Relaxed structures: InP

Films of InP with (001) faces were cut to different thicknesses. Each has the bulk's composition, and bare surfaces. The in-plane lattice was held at the bulk's, and all atoms relaxed.

The (001) surface of InP (Fm-3m), 13.7 Å film, relaxed in PBEsol (VASP):
10
Lattice="3.8595 0 0 0 3.8595 0 0 0 23.9226" pbc="T T F"
P 0 0 6.457
In 1.93 1.93 6.606
In 0 0 9.178
P 1.93 1.93 9.303
P 0 0 11.961
In 1.93 1.93 11.961
P 1.93 1.93 14.619
In 0 0 14.744
In 1.93 1.93 17.317
P 0 0 17.465
